Monoclinic Y2In2Se3S3 from first principles

This crystal was modelled from YInSe3 (P3m1) by replacing 50% of the Se by S in an ordered pattern.

The geometry is from r2SCAN+D3(BJ) (500 eV cutoff) under symmetry constraints. Values from the hybrid HSE06+D3(BJ) and rVV10 follow a separate relaxation.

Computing times, on virtual CPUs of a shared AMD EPYC server
Method | k-points | One run
r2SCAN+D3(BJ) | 6×6×6 | 3.8 min on 1 CPU
rVV10 | 6×6×6 | 2.1 min on 1 CPU
r2SCAN+D3(BJ)-ATM | 6×6×6 | 97 s on 1 CPU
DD-r2SCANH | 3×3×3 | 1.8 min on 2 CPUs
HSE06+D3(BJ) | 4×4×4 | 2.7 min on 2 CPUs
One run is the wall time to compute the 10-atom cell from scratch, at fixed geometry with those k-points, plus any analysis of its bands, orbitals and charges, which differs between methods. One run of DD-r2SCANH leaves out the run for its permittivity. Semilocal runs correct the energies, forces and stresses of HSE06+D3(BJ) for a coarse k-mesh, and a single run's time leaves them out.

The formation energy's elemental references include the S8 molecule. HSE06+D3(BJ): In tests on layered crystals, this functional made a layer's own lattice about 1% too small, and put the layers about 3% too close. The HSE06+D3(BJ) k-mesh is coarse, which can put its gap about 0.05 eV off.

Band gap (eV): r2SCAN+D3(BJ) gives 1.14, HSE06+D3(BJ) gives 1.75, rVV10 gives 0.64
Formation energy (eV/atom): r2SCAN+D3(BJ) gives −1.523, HSE06+D3(BJ) gives −1.497, rVV10 gives −1.302
Volume per atom (Å³): r2SCAN+D3(BJ) gives 27.02, HSE06+D3(BJ) gives 25.88, rVV10 gives 27.73
Bulk modulus (GPa): rVV10 gives 38

In r2SCAN+D3(BJ) the gap is direct in this ordered cell; the valence edge is mainly Se p.

At 0 K, r2SCAN+D3(BJ) finds no imaginary vibration at the zone centre. Its r2SCAN+D3(BJ) energy of mixing from YInSe3 and YInS3 in the P3m1 structure is +4 meV/atom.

data_Y2In2Se3S3
_symmetry_space_group_name_H-M 'Cm'
_symmetry_Int_Tables_number 8
_cell_length_a 20.037
_cell_length_b 4.078
_cell_length_c 7.036
_cell_angle_alpha 90
_cell_angle_beta 109.93
_cell_angle_gamma 90
loop_
_atom_site_label
_atom_site_fract_x
_atom_site_fract_y
_atom_site_fract_z
S1 0.7361 0 0.7296
Se1 0.2201 0 0.2314
S2 0.4184 0 0.751
Se2 0.9115 0 0.2502
S3 0.5675 0 0.2308
Se3 0.0804 0 0.7434
Y1 0.0018 0 0.0013
Y2 0.5034 0 0.5022
In1 0.2899 0 0.6243
In2 0.7774 0 0.1091